Relaxed structures: Ca2CrSbO6

Films of Ca2CrSbO6 with (010) faces were cut to different thicknesses. Each has the bulk's composition, and bare surfaces. The in-plane lattice was held at the bulk's, and all atoms relaxed.

Ca2CrSbO6 (P21/c), spin-polarized, relaxed in PBEsol:
{"group": "P2_1/c", "cell": {"a": 5.382, "b": 5.508, "c": 9.343, "beta": 124.85}, "sites": [["Ca", "4e", 0.2361, 0.5511, 0.2491], ["Cr", "2a", 0, 0, 0], ["O", "4e", 0.1539, 0.7053, 0.9523], ["O", "4e", 0.2479, 0.2048, 0.9512], ["O", "4e", 0.3415, 0.5281, 0.7489], ["Sb", "2d", 0.5, 0, 0.5]]}

The (010) surface of Ca2CrSbO6 (P21/c), 8.3 Å film, spin-polarized, relaxed in r2SCAN:
30
Lattice="5.4014 0.0042 0 -0.038 7.6912 0 0 0 20.7704" pbc="T T F"
O 2.304 3.675 6.598
O 2.214 0.126 6.698
O 5.345 1.585 7.101
Sb 0.503 3.637 7.211
Ca 3.233 5.712 7.315
Cr 0.761 0.045 7.512
O 0.253 6.071 7.467
Ca 3.216 1.957 7.873
O 3.786 7.295 8.887
O 3.756 4.193 8.961
O 1.099 3.523 9.144
O 1.117 0.427 9.219
Ca 5.25 5.656 9.99
O 3.266 1.926 10.213
Sb 2.701 0.002 10.385
Cr 2.682 3.848 10.385
O 2.098 5.77 10.557
Ca 0.113 2.039 10.781
O 4.265 4.173 11.627
O 4.247 7.269 11.551
O 1.608 3.503 11.809
O 1.577 0.401 11.884
Ca 2.147 5.738 12.897
O 5.111 1.625 13.303
Cr 4.603 7.651 13.258
Ca 2.13 1.984 13.456
Sb 4.861 4.058 13.56
O 0.018 6.111 13.669
O 3.149 7.569 14.072
O 3.059 4.02 14.172

The (010) surface of Ca2CrSbO6 (P21/c), 8.3 Å film, spin-polarized, relaxed in PBEsol:
30
Lattice="5.3824 0 0 -0.0439 7.6677 0 0 0 20.7704" pbc="T T F"
O 2.242 3.713 6.602
O 2.123 0.108 6.747
O 5.237 1.51 7.105
Sb 0.44 3.689 7.253
Ca 3.162 5.715 7.328
O 0.2 5.993 7.467
Cr 0.66 0.032 7.557
Ca 3.133 1.972 7.855
O 3.732 4.197 8.943
O 3.762 7.261 8.87
O 1.085 3.509 9.174
O 1.045 0.371 9.258
Ca 5.225 5.634 9.994
O 3.249 1.933 10.179
Sb 2.691 0 10.385
Cr 2.669 3.834 10.385
O 2.089 5.735 10.591
Ca 0.113 2.034 10.776
O 4.293 7.297 11.513
O 4.254 4.159 11.597
O 1.607 3.471 11.827
O 1.576 0.407 11.901
Ca 2.206 5.695 12.916
Cr 4.678 7.636 13.214
O 5.138 1.675 13.303
Ca 2.177 1.953 13.443
Sb 4.898 3.979 13.518
O 0.101 6.158 13.665
O 3.216 7.559 14.023
O 3.096 3.955 14.169

The (010) surface of Ca2CrSbO6 (P21/c), 11.0 Å film, spin-polarized, relaxed in r2SCAN:
40
Lattice="5.4014 0.0042 0 -0.038 7.6912 0 0 0 23.5245" pbc="T T F"
O 2.014 3.807 6.528
O 1.907 0.175 6.793
O 5.034 1.44 7.117
Sb 0.236 3.789 7.23
Ca 2.958 5.756 7.353
O 0.102 6.03 7.451
Cr 0.452 0.05 7.611
Ca 2.922 2.102 7.827
O 3.691 4.209 8.842
O 3.661 7.313 8.86
O 0.962 3.485 9.068
O 0.921 0.309 9.285
Ca 5.099 5.702 10.04
O 3.049 1.92 10.172
Cr 2.545 3.872 10.322
Sb 2.575 7.69 10.407
O 1.979 5.786 10.531
Ca 5.327 1.984 10.66
O 4.117 4.248 11.576
O 4.082 7.286 11.593
O 1.435 0.401 11.949
O 1.4 3.438 11.932
Ca 2.607 5.827 12.865
O 4.699 1.942 12.994
Sb 5.295 3.847 13.117
Cr 5.265 0.029 13.203
O 0.33 5.764 13.352
Ca 2.417 1.854 13.484
O 3.602 4.156 14.239
O 3.643 7.333 14.456
O 1.009 0.362 14.683
O 0.979 3.466 14.665
Ca 0.202 5.945 15.698
Cr 3.134 3.898 15.914
O 2.822 2.187 16.073
Ca 0.277 1.909 16.172
Sb 2.917 7.637 16.295
O 2.314 5.284 16.407
O 4.589 4.023 16.731
O 4.696 7.654 16.997

The (010) surface of Ca2CrSbO6 (P21/c), 11.0 Å film, spin-polarized, relaxed in PBEsol:
40
Lattice="5.3824 0 0 -0.0439 7.6677 0 0 0 23.5245" pbc="T T F"
O 2.047 3.783 6.57
O 1.914 0.137 6.802
O 5.029 1.487 7.165
Sb 0.253 3.781 7.256
Ca 2.967 5.76 7.336
O 0.05 5.977 7.455
Cr 0.448 0.046 7.619
Ca 2.92 2.035 7.822
O 3.605 4.202 8.883
O 3.647 7.288 8.866
O 0.94 3.53 9.153
O 0.899 0.289 9.324
Ca 5.088 5.695 10.018
O 3.04 1.936 10.166
Cr 2.529 3.869 10.321
Sb 2.554 7.665 10.418
O 1.962 5.743 10.578
Ca 5.313 1.966 10.655
O 4.093 4.239 11.539
O 4.086 7.25 11.604
O 1.417 3.416 11.921
O 1.424 0.406 11.985
O 4.676 1.909 12.947
Ca 2.6 5.799 12.87
Sb 5.267 3.831 13.106
Cr 5.242 0.035 13.204
O 0.327 5.77 13.359
Ca 2.419 1.861 13.506
O 3.568 4.123 14.201
O 3.609 7.364 14.372
O 0.935 0.368 14.641
O 0.978 3.454 14.659
Ca 0.207 5.869 15.702
Cr 3.117 3.88 15.906
O 2.763 2.143 16.07
Ca 0.298 1.926 16.189
Sb 2.922 7.614 16.268
O 2.316 5.321 16.36
O 4.583 3.971 16.723
O 4.716 7.617 16.954
